Relaxed structures: ZnSnP2

In ZnSnP2, every Sn atom was replaced by Si or Pb. Each began in the structure of ZnSnP2, and the atoms and the lattice relaxed within its symmetry.

ZnSnP2 (P-4m2), relaxed in LAK (VASP):
{"group": "P-4m2", "cell": {"a": 4.054, "c": 5.717}, "sites": [["P", "2g", 0, 0.5, 0.2305], ["Sn", "1c", 0.5, 0.5, 0.5], ["Zn", "1a", 0, 0, 0]]}

ZnSiP2 (P-4m2), relaxed in r2SCAN (VASP):
{"group": "P-4m2", "cell": {"a": 3.718, "c": 5.445}, "sites": [["P", "2g", 0, 0.5, 0.258], ["Si", "1c", 0.5, 0.5, 0.5], ["Zn", "1a", 0, 0, 0]]}

ZnSiP2 (P-4m2), relaxed in PBEsol (Quantum ESPRESSO):
{"group": "P-4m2", "cell": {"a": 3.713, "c": 5.418}, "sites": [["P", "2g", 0, 0.5, 0.256], ["Si", "1c", 0.5, 0.5, 0.5], ["Zn", "1a", 0, 0, 0]]}

ZnSiP2 (P-4m2), relaxed in LAK (VASP):
{"group": "P-4m2", "cell": {"a": 3.748, "c": 5.529}, "sites": [["P", "2g", 0, 0.5, 0.2617], ["Si", "1c", 0.5, 0.5, 0.5], ["Zn", "1a", 0, 0, 0]]}

ZnPbP2 (P-4m2), relaxed in PBEsol (Quantum ESPRESSO):
{"group": "P-4m2", "cell": {"a": 4.079, "c": 5.646}, "sites": [["P", "2g", 0, 0.5, 0.2127], ["Pb", "1c", 0.5, 0.5, 0.5], ["Zn", "1a", 0, 0, 0]]}

ZnPbP2 (P-4m2), relaxed in LAK (VASP):
{"group": "P-4m2", "cell": {"a": 4.165, "c": 5.8}, "sites": [["P", "2g", 0, 0.5, 0.216], ["Pb", "1c", 0.5, 0.5, 0.5], ["Zn", "1a", 0, 0, 0]]}

ZnPbP2 (P-4m2), held on the lattice of ZnSnP2, relaxed in r2SCAN (VASP):
{"group": "P-4m2", "cell": {"a": 4.002, "c": 5.632}, "sites": [["P", "2g", 0, 0.5, 0.2144], ["Pb", "1c", 0.5, 0.5, 0.5], ["Zn", "1a", 0, 0, 0]]}

ZnPbP2 (P-4m2), held on the lattice of ZnSnP2, relaxed in PBEsol (Quantum ESPRESSO):
{"group": "P-4m2", "cell": {"a": 3.988, "c": 5.594}, "sites": [["P", "2g", 0, 0.5, 0.2123], ["Pb", "1c", 0.5, 0.5, 0.5], ["Zn", "1a", 0, 0, 0]]}

ZnPbP2 (P-4m2), held on the lattice of ZnSnP2, relaxed in LAK (VASP):
{"group": "P-4m2", "cell": {"a": 4.054, "c": 5.716}, "sites": [["P", "2g", 0, 0.5, 0.2152], ["Pb", "1c", 0.5, 0.5, 0.5], ["Zn", "1a", 0, 0, 0]]}
